Tetragonal Sc2Ti2CdSb from first principles

Sc2Ti2CdSb was derived from Hf2Ti2BiSb (I4mm) by replacing Hf by Sc, then replacing Bi by Cd.

The geometry is from r2SCAN (VASP, 450 eV cutoff) under symmetry constraints. Values from PBEsol (VASP) and the machine-learned potential SevenNet-l3i5 follow a separate relaxation.

Computing times, on virtual CPUs of a shared Intel Xeon server
Method | k-points | One run
r2SCAN (VASP) | 9×9×9 | not given
PBEsol (VASP) | 9×9×9 | not given
r2SCAN+SOC (VASP) | 9×9×9 | not given
r2SCAN+rVV10 (VASP) | 9×9×9 | not given
SevenNet-l3i5 | n/a | under 1 s on 1 CPU
PBEsol+DMFT (w2dynamics) | 8×8×8 | 4.4 min on 8 CPUs
One run is the wall time to compute the 6-atom cell from scratch, at fixed geometry with those k-points, plus any analysis of its bands, orbitals and charges, which differs between methods. DMFT's k-points and times are for primitive cells, which can have fewer atoms, and one run covers its bands and all the iterations of its loop.

r2SCAN tends to overstate a metal's moments. The density of states is a broadened average over interpolated bands, and can be 20% or more from the value at the Fermi level itself. The spins were started parallel, and another order may lie lower.

data_Sc2Ti2CdSb
_symmetry_space_group_name_H-M 'I4mm'
_symmetry_Int_Tables_number 107
_cell_length_a 4.069
_cell_length_b 4.069
_cell_length_c 15.578
_cell_angle_alpha 90
_cell_angle_beta 90
_cell_angle_gamma 90
loop_
_atom_site_label
_atom_site_fract_x
_atom_site_fract_y
_atom_site_fract_z
Ti1 0 0.5 0.3239
Sb1 0 0 0.4565
Sc1 0 0 0.9971
Sc2 0 0 0.6503
Cd1 0 0 0.1885

At 0 K, SevenNet-l3i5 finds it unstable, with imaginary vibration in a supercell of 24 atoms (down to 64i cm⁻¹).

Property | Method and value
Formation energy (eV/atom) | r2SCAN gives −0.431, PBEsol gives −0.356, SevenNet-l3i5 gives −0.337
Spin moment per atom (μB) | r2SCAN gives 0.61, PBEsol gives 0.11
Volume per atom (Å³) | r2SCAN gives 21.49, PBEsol gives 20.49, SevenNet-l3i5 gives 21.18
Bulk modulus (GPa) | SevenNet-l3i5 gives 80
Density of states at E_F (states/eV per atom) | r2SCAN gives 0.84, PBEsol gives 1.58

It has no band gap in r2SCAN, and the states at the Fermi level are mainly Sc d and Ti d. The hybrid HSE06 in the program VASP has no result, as it failed a test of convergence. Dynamical mean-field theory (PBEsol+DMFT in w2dynamics; U = 3.7 eV and J = 0.57 eV on Ti d; a static U of 2 eV on Sb p) describes the paramagnet at 600 K. Such results depend on U and J, and some true Mott insulators stay metals. The paramagnet is a Fermi liquid. It has a mass enhancement of 1.4 and no large unscreened d moment.